Relaxed structures: CoAg

Films of CoAg with (110) faces were cut to different thicknesses. Each has the bulk's composition, and bare surfaces. The in-plane lattice was held at the bulk's, and all atoms relaxed.

The (110) surface of CoAg (P4/nmm), 3.9 Å film, spin-polarized, relaxed in PBEsol (GPAW) (doubtful):
8
Lattice="7.3736 0 0 0 3.8487 0 0 0 14.9301" pbc="T T F"
Ag 1.08 0.962 6.459
Ag 6.294 2.887 6.459
Co 4.349 0.962 6.586
Co 3.025 2.887 6.586
Co 3.025 0.962 8.344
Co 4.349 2.887 8.344
Ag 6.294 0.962 8.471
Ag 1.08 2.887 8.471

The (110) surface of CoAg (P4/nmm), 5.8 Å film, spin-polarized, relaxed in PBEsol (GPAW):
12
Lattice="7.3736 0 0 0 3.8487 0 0 0 16.8602" pbc="T T F"
Ag 1.127 0.962 6.376
Ag 6.247 2.887 6.376
Co 4.323 0.962 6.689
Co 3.05 2.887 6.689
Co 2.906 0.962 8.43
Ag 6.378 0.962 8.43
Ag 0.996 2.887 8.43
Co 4.468 2.887 8.43
Co 4.323 0.962 10.171
Co 3.05 2.887 10.171
Ag 1.127 0.962 10.485
Ag 6.247 2.887 10.485

The (110) surface of CoAg (P4/nmm), 7.7 Å film, spin-polarized, relaxed in PBEsol (GPAW):
16
Lattice="7.3736 0 0 0 3.8487 0 0 0 18.7902" pbc="T T F"
Ag 1.184 0.962 6.352
Ag 6.19 2.887 6.352
Co 4.294 0.962 6.754
Co 3.079 2.887 6.754
Ag 6.378 0.962 8.35
Ag 0.996 2.887 8.35
Co 2.923 0.962 8.535
Co 4.451 2.887 8.535
Co 4.451 0.962 10.255
Co 2.923 2.887 10.255
Ag 0.996 0.962 10.44
Ag 6.378 2.887 10.44
Co 3.079 0.962 12.037
Co 4.294 2.887 12.037
Ag 6.19 0.962 12.438
Ag 1.184 2.887 12.438
